Relaxed structures: W2S3Se

One point defect at a time was put into W2S3Se: S vacancy (site 2 of 3); S-on-Se antisite; W vacancy (next to 3 S and 3 Se). The perfect cell has 24 atoms. Its lattice was held, and the atoms relaxed.

W2S3Se (Pmn21), relaxed in PBE+D3(BJ) (VASP):
{"group": "Pmn2_1", "cell": {"a": 3.184, "b": 12.354, "c": 5.509}, "sites": [["S", "2a", 0, 0.3732, 0.6678], ["S", "2a", 0, 0.6266, 0.6661], ["S", "2a", 0, 0.8749, 0.3335], ["Se", "2a", 0, 0.1408, 0.3327], ["W", "2a", 0, 0.0001, 0.6664], ["W", "2a", 0, 0.4998, 0.3335]]}

A neutral S vacancy (site 2 of 3) in W2S3Se (Pmn21), 24-atom cell, relaxed in PBE+D3(BJ) (VASP):
23
Lattice="-3.1843 0 -5.5093 3.1843 0 -5.5093 0 -12.3536 0" pbc="T T T"
S 0.009 -4.611 -9.159
W -0.002 -0.009 -9.203
S -0.028 -7.718 -9.148
Se -0.001 -10.622 -7.364
S 0.001 -1.554 -7.368
W 0.041 -6.17 -7.299
S -1.592 -7.717 -6.434
S 1.592 -7.745 -6.4
S -1.592 -4.609 -6.4
W -1.592 -0.011 -6.448
W 1.592 -0.008 -6.449
S -1.592 -10.818 -4.612
S 1.592 -10.816 -4.613
W -1.592 -6.165 -4.568
W 1.592 -6.166 -4.613
Se 1.592 -1.754 -4.617
Se -1.592 -1.749 -4.608
W 0.002 -0.009 -3.694
S 0.028 -7.718 -3.639
S -0.009 -4.611 -3.649
Se 0.001 -10.622 -1.855
S -0.001 -1.554 -1.858
W -0.041 -6.17 -1.79

A neutral S-on-Se antisite in W2S3Se (Pmn21), 24-atom cell, relaxed in PBE+D3(BJ) (VASP):
24
Lattice="-3.1843 0 -5.5093 3.1843 0 -5.5093 0 -12.3536 0" pbc="T T T"
S -0.001 -7.735 -9.187
S 0.003 -4.603 -9.18
W 0.012 -0.023 -9.188
Se -0.002 -10.641 -7.344
W -0.001 -6.17 -7.347
S 0 -1.57 -7.347
S -1.592 -7.733 -6.425
S 1.592 -7.732 -6.424
S -1.592 -4.6 -6.43
S 1.592 -4.604 -6.433
W -1.592 -0.025 -6.413
W 1.592 -0.024 -6.427
S -1.592 -10.808 -4.593
S 1.592 -10.835 -4.59
W -1.592 -6.168 -4.592
W 1.592 -6.165 -4.591
Se 1.592 -1.762 -4.587
S -1.592 -1.598 -4.587
S 0.001 -7.735 -3.678
S -0.003 -4.603 -3.671
W -0.012 -0.023 -3.679
Se 0.002 -10.641 -1.835
W 0.001 -6.17 -1.837
S 0 -1.57 -1.838

A neutral W vacancy (next to 3 S and 3 Se) in W2S3Se (Pmn21), 24-atom cell, relaxed in PBE+D3(BJ) (VASP):
23
Lattice="-3.1843 0 -5.5093 3.1843 0 -5.5093 0 -12.3536 0" pbc="T T T"
W -0.072 -12.346 -9.187
S 0 -7.734 -9.189
S 0.003 -4.609 -9.174
Se -0.201 -10.54 -7.475
W 0.001 -6.17 -7.343
S 0.098 -1.398 -7.22
S -1.592 -7.721 -6.414
S 1.592 -7.735 -6.424
S -1.592 -4.594 -6.431
S 1.592 -4.6 -6.431
W -1.592 -0.069 -6.441
S 1.592 -11.104 -4.937
S -1.592 -10.865 -4.596
W -1.592 -6.163 -4.589
W 1.592 -6.165 -4.59
Se -1.592 -1.72 -4.524
Se 1.592 -1.911 -4.301
W 0.072 -12.346 -3.678
S 0 -7.734 -3.68
S -0.003 -4.609 -3.665
Se 0.201 -10.54 -1.965
W -0.001 -6.17 -1.834
S -0.098 -1.398 -1.711
